Crystal record: Ta2NbSbO10 (Cm)

Ta2NbSbO10 was modelled from Ta2NbVO10 (Cm; itself made from Ta2O5 by substitution) by replacing V by Sb.

Method
The geometry is from PBEsol (VASP, 520 eV cutoff) under symmetry constraints. Single-point runs followed with SCAN (VASP). Values from the machine-learned potential PET-OMat-S follow a separate relaxation.

Computing times, on virtual CPUs of a shared Intel Xeon server
Method | k-points | One run
PBEsol (VASP) | 5×5×4 | 5.3 min on 1 CPU
SCAN (VASP) | 5×5×4 | 6.3 min on 2 CPUs
PET-OMat-S | n/a | under 1 s on 1 CPU
One run is the wall time to compute the 14-atom cell from scratch, at fixed geometry with those k-points, plus any analysis of its bands, orbitals and charges, which differs between methods.

Spin-orbit coupling is left out of the properties listed below, though the crystal holds Sb.

Structure
Monoclinic, Cm (No. 8), with a = 7.720 Å, b = 7.682 Å, c = 6.827 Å, β = 107.5°
O 4b (0.070, 0.249, 0.795), 4b (0.439, 0.248, 0.200), 2a (0.338, 0, 0.871), 2a (0.660, 0, 0.123), 2a (0.991, 0, 0.497), 2a (0.842, 0, 0.872), 2a (0.160, 0, 0.129), 2a (0.494, 0, 0.501)
Sb 2a (0.571, 0, 0.804)
Nb 2a (0.426, 0, 0.217)
Ta 2a (0.070, 0, 0.790), 2a (0.930, 0, 0.206)

Ta has 6 O at 1.90 to 2.21 Å; Nb has 6 O at 1.85 to 2.26 Å; Sb has 6 O at 1.93 to 2.08 Å.

Properties
Band gap (eV): PBEsol gives 2.23, SCAN gives 2.66
Formation energy (eV/atom): PBEsol gives −2.485
Volume per atom (Å³): PBEsol gives 13.79, PET-OMat-S gives 14.20

In PBEsol the gap is direct; the valence edge is mainly O p; the conduction edge is mainly Nb d and Ta d.

Stability
At 0 K, PET-OMat-S finds it unstable, with imaginary vibration at the zone centre (down to 33i cm⁻¹).